Relaxed structures: KYS2

Films of KYS2 with (11-20) faces were cut to different thicknesses. Each has the bulk's composition, and bare surfaces. The in-plane lattice was held at the bulk's, and all atoms relaxed.

The (11-20) surface of KYS2 (R-3m), 4.0 Å film, relaxed in PBE (GPAW):
8
Lattice="7.7106 0 0 -2.1226 6.6779 0 0 0 15.0228" pbc="T T F"
K 3.855 0 6.346
S 1.011 1.942 6.413
S 4.577 4.736 6.413
Y -1.061 3.339 7.239
Y 0 0 7.784
S 5.639 1.397 8.61
S -0.051 5.281 8.61
K 2.794 3.339 8.677
